Relaxed structures: SnGe2N4

In SnGe2N4, one Sn atom in 4 was replaced by In or Bi. All runs used one cell of 28 atoms, in which the atoms and the lattice relaxed.

SnGe2N4 (I-42d), relaxed in r2SCAN:
{"group": "I-42d", "cell": {"a": 7.016, "c": 7.059}, "sites": [["Ge", "8d", 0.106, 0.75, 0.125], ["N", "16e", 0.0347, 0.2436, 0.3468], ["Sn", "4b", 0, 0, 0.5]]}

SnGe2N4 (I-42d), relaxed in HISS:
{"group": "I-42d", "cell": {"a": 6.945, "c": 7.04}, "sites": [["Ge", "8d", 0.1067, 0.75, 0.125], ["N", "16e", 0.0367, 0.2399, 0.3437], ["Sn", "4b", 0, 0, 0.5]]}

In substituting for Sn in SnGe2N4 (I-42d), 1 in 4, spin-polarized, relaxed in r2SCAN:
{"group": "P-4", "cell": {"a": 7.017, "c": 7.12}, "sites": [["Ge", "4h", 0.1043, 0.2502, 0.3748], ["Ge", "4h", 0.248, 0.6025, 0.1271], ["In", "1a", 0, 0, 0], ["N", "4h", 0.0345, 0.7429, 0.5972], ["N", "4h", 0.0346, 0.749, 0.157], ["N", "4h", 0.2435, 0.4624, 0.9054], ["N", "4h", 0.2609, 0.4609, 0.3461], ["Sn", "1d", 0.5, 0.5, 0.5], ["Sn", "2g", 0, 0.5, 0.7525]]}

In substituting for Sn in SnGe2N4 (I-42d), 1 in 4, spin-polarized, relaxed in PBEsol:
{"group": "P-4", "cell": {"a": 7.01, "c": 7.124}, "sites": [["Ge", "4h", 0.1031, 0.2501, 0.3746], ["Ge", "4h", 0.2478, 0.6018, 0.1269], ["In", "1a", 0, 0, 0], ["N", "4h", 0.032, 0.747, 0.1538], ["N", "4h", 0.0323, 0.7452, 0.5994], ["N", "4h", 0.2461, 0.465, 0.9025], ["N", "4h", 0.2582, 0.4633, 0.3487], ["Sn", "1d", 0.5, 0.5, 0.5], ["Sn", "2g", 0, 0.5, 0.7524]]}

Bi substituting for Sn in SnGe2N4 (I-42d), 1 in 4, spin-polarized, relaxed in r2SCAN:
{"group": "P-4", "cell": {"a": 7.068, "c": 7.107}, "sites": [["Bi", "1a", 0, 0, 0], ["Ge", "4h", 0.1069, 0.2519, 0.3803], ["Ge", "4h", 0.2515, 0.5977, 0.128], ["N", "4h", 0.0337, 0.7374, 0.1612], ["N", "4h", 0.0338, 0.7449, 0.6017], ["N", "4h", 0.2455, 0.4616, 0.904], ["N", "4h", 0.2605, 0.4611, 0.3496], ["Sn", "1d", 0.5, 0.5, 0.5], ["Sn", "2g", 0, 0.5, 0.7547]]}

Bi substituting for Sn in SnGe2N4 (I-42d), 1 in 4, spin-polarized, relaxed in PBEsol:
{"group": "P-4", "cell": {"a": 7.075, "c": 7.059}, "sites": [["Bi", "1a", 0, 0, 0], ["Ge", "4h", 0.1058, 0.2519, 0.3801], ["Ge", "4h", 0.2512, 0.5965, 0.1278], ["N", "4h", 0.0292, 0.7324, 0.1552], ["N", "4h", 0.0309, 0.7492, 0.6062], ["N", "4h", 0.2499, 0.465, 0.8989], ["N", "4h", 0.2561, 0.4646, 0.3544], ["Sn", "1d", 0.5, 0.5, 0.5], ["Sn", "2g", 0, 0.5, 0.7548]]}

Bi substituting for Sn in SnGe2N4 (I-42d), 1 in 4, spin-polarized, relaxed in HSE06:
{"group": "P-4", "cell": {"a": 7.042, "c": 7.12}, "sites": [["Bi", "1a", 0, 0, 0], ["Ge", "4h", 0.1072, 0.2519, 0.3802], ["Ge", "4h", 0.2514, 0.5979, 0.1279], ["N", "4h", 0.0343, 0.7397, 0.1622], ["N", "4h", 0.0343, 0.7431, 0.6003], ["N", "4h", 0.2438, 0.461, 0.9051], ["N", "4h", 0.2621, 0.4605, 0.3483], ["Sn", "1d", 0.5, 0.5, 0.5], ["Sn", "2g", 0, 0.5, 0.7546]]}

Bi substituting for Sn in SnGe2N4 (I-42d), 1 in 4, spin-polarized, relaxed in HISS:
{"group": "P-4", "cell": {"a": 6.988, "c": 7.095}, "sites": [["Bi", "1a", 0, 0, 0], ["Ge", "4h", 0.1079, 0.252, 0.3804], ["Ge", "4h", 0.2516, 0.5986, 0.128], ["N", "4h", 0.0357, 0.7405, 0.5981], ["N", "4h", 0.0367, 0.7422, 0.1658], ["N", "4h", 0.2413, 0.4595, 0.9076], ["N", "4h", 0.265, 0.4586, 0.3458], ["Sn", "1d", 0.5, 0.5, 0.5], ["Sn", "2g", 0, 0.5, 0.7547]]}
